Relaxed structures: SnGeSi2O8

The amount of H in SnGeSi2O8 was varied, by putting it in place of one O atom (next to 1 Ge, 1 Si and 1 Sn) in cells of 24 and 12 atoms. In each cell the atoms and the lattice relaxed.

SnGeSi2O8 (Cmm2), relaxed in PBEsol+D3 (SIESTA):
{"group": "Cmm2", "cell": {"a": 6.132, "b": 6.269, "c": 5.824}, "sites": [["Ge", "2a", 0, 0, 0.0115], ["O", "4d", 0.1939, 0.5, 0.0288], ["O", "4d", 0.2047, 0.5, 0.4717], ["O", "4e", 0, 0.1772, 0.7365], ["O", "4e", 0, 0.1995, 0.2626], ["Si", "2a", 0, 0, 0.4879], ["Si", "2b", 0, 0.5, 0.2555], ["Sn", "2b", 0, 0.5, 0.7459]]}

H substituting for O (next to 1 Ge, 1 Si and 1 Sn) in SnGeSi2O8 (Cmm2), 6.25% H, spin-polarized, relaxed in r2SCAN (VASP):
24
Lattice="0 6.1752 0.0714 -6.2413 0 0 -3.1207 3.1544 5.8616" pbc="T T T"
H -3.121 1.424 0.076
Sn -6.241 3.107 1.476
Sn -3.121 6.297 1.515
O -5.139 6.121 1.589
O -1.103 6.121 1.589
O -4.256 3.17 1.659
O -1.985 3.17 1.659
O -6.241 1.784 3.027
Si -3.121 3.175 3.017
O -3.121 4.981 3.102
Si -6.241 6.121 3.053
O -6.241 4.308 3.174
O -3.121 7.515 3.161
Si -6.241 2.946 4.244
O -7.502 6.193 4.305
O -4.98 6.193 4.305
O -8.1 3.145 4.369
O -4.383 3.145 4.369
Si -3.121 6.214 4.367
O -3.121 5.02 5.723
O -3.121 7.418 5.708
O -6.241 8.182 5.734
Ge -3.121 3.128 5.809
Ge -6.241 6.299 5.854

H substituting for O (next to 1 Ge, 1 Si and 1 Sn) in SnGeSi2O8 (Cmm2), 6.25% H, spin-polarized, relaxed in PBEsol (VASP):
24
Lattice="0 6.1874 0.0685 -6.2519 0 0 -3.1259 3.1576 5.8794" pbc="T T T"
H -3.126 1.423 0.044
Sn -6.252 3.111 1.481
Sn -3.126 6.317 1.52
O -5.148 6.133 1.592
O -1.103 6.133 1.592
O -4.261 3.166 1.659
O -1.991 3.166 1.659
O -6.252 1.786 3.04
Si -3.126 3.18 3.028
O -3.126 4.99 3.107
Si -6.252 6.136 3.062
O -6.252 4.317 3.179
O -3.126 7.529 3.174
Si -6.252 2.958 4.262
O -7.515 6.201 4.319
O -4.988 6.201 4.319
O -8.113 3.151 4.382
O -4.39 3.151 4.382
Si -3.126 6.222 4.381
O -3.126 5.028 5.739
O -3.126 7.428 5.725
Ge -3.126 3.131 5.828
O -6.252 8.198 5.756
Ge -6.252 6.307 5.87

H substituting for O (next to 1 Ge, 1 Si and 1 Sn) in SnGeSi2O8 (Cmm2), 6.25% H, spin-polarized, relaxed in PBEsol+D3 (SIESTA):
24
Lattice="0 6.1737 0.0677 -6.2492 0 0 -3.1246 3.1493 5.9302" pbc="T T T"
H -3.125 1.405 0.023
Sn -6.249 3.104 1.495
Sn -3.125 6.338 1.527
O -5.147 6.107 1.614
O -1.102 6.107 1.614
O -4.255 3.154 1.676
O -1.995 3.154 1.676
O -6.249 1.774 3.072
Si -3.125 3.181 3.06
O -3.125 4.982 3.132
Si -6.249 6.119 3.093
O -6.249 4.308 3.21
O -3.125 7.522 3.214
Si -6.249 2.949 4.299
O -8.104 3.151 4.415
O -4.395 3.151 4.415
O -7.516 6.18 4.353
O -4.983 6.18 4.353
Si -3.125 6.203 4.412
O -3.125 5.015 5.784
O -3.125 7.403 5.765
O -6.249 8.195 5.805
Ge -6.249 6.29 5.915
Ge -3.125 9.291 5.946

H substituting for O (next to 1 Ge, 1 Si and 1 Sn) in SnGeSi2O8 (Cmm2), 12.5% H, relaxed in r2SCAN (VASP):
12
Lattice="-3.1184 -3.137 -0.1181 3.1184 -3.137 -0.1181 0 0.2237 5.9218" pbc="T T T"
Ge 0 -6.194 -0.222
H 0 -1.633 0.036
Sn 0 -2.967 1.299
O -1.998 -3.057 1.524
O 1.998 -3.057 1.524
O 0 -4.368 2.853
O 0 -1.797 3.091
Si 0 0.048 3.051
Si 0 -3.216 4.061
O -1.845 -3.056 4.19
O 1.845 -3.056 4.19
O 0 -4.062 5.557

H substituting for O (next to 1 Ge, 1 Si and 1 Sn) in SnGeSi2O8 (Cmm2), 12.5% H, relaxed in PBEsol (VASP):
12
Lattice="-3.1233 -3.1419 -0.1133 3.1233 -3.1419 -0.1133 0 0.2145 5.9323" pbc="T T T"
Ge 0 -6.205 -0.216
H 0 -1.646 0.007
Sn 0 -2.962 1.309
O -2.002 -3.074 1.53
O 2.002 -3.074 1.53
O 0 -4.38 2.865
O 0 -1.801 3.104
Si 0 0.05 3.057
Si 0 -3.223 4.082
O -1.847 -3.064 4.209
O 1.847 -3.064 4.209
O 0 -4.08 5.58

H substituting for O (next to 1 Ge, 1 Si and 1 Sn) in SnGeSi2O8 (Cmm2), 12.5% H, relaxed in PBEsol+D3 (SIESTA):
12
Lattice="-3.1233 -3.1286 -0.1103 3.1233 -3.1286 -0.1103 0 0.2061 5.9801" pbc="T T T"
H 0 -1.661 -0.023
Sn 0 -2.916 1.323
O -2.004 -3.079 1.553
O 2.004 -3.079 1.553
O 0 -4.368 2.898
O 0 -1.79 3.145
Si 0 0.054 3.087
Si 0 -3.216 4.122
O -1.845 -3.059 4.248
O 1.845 -3.059 4.248
O 0 -4.052 5.633
Ge 0 -5.978 5.76
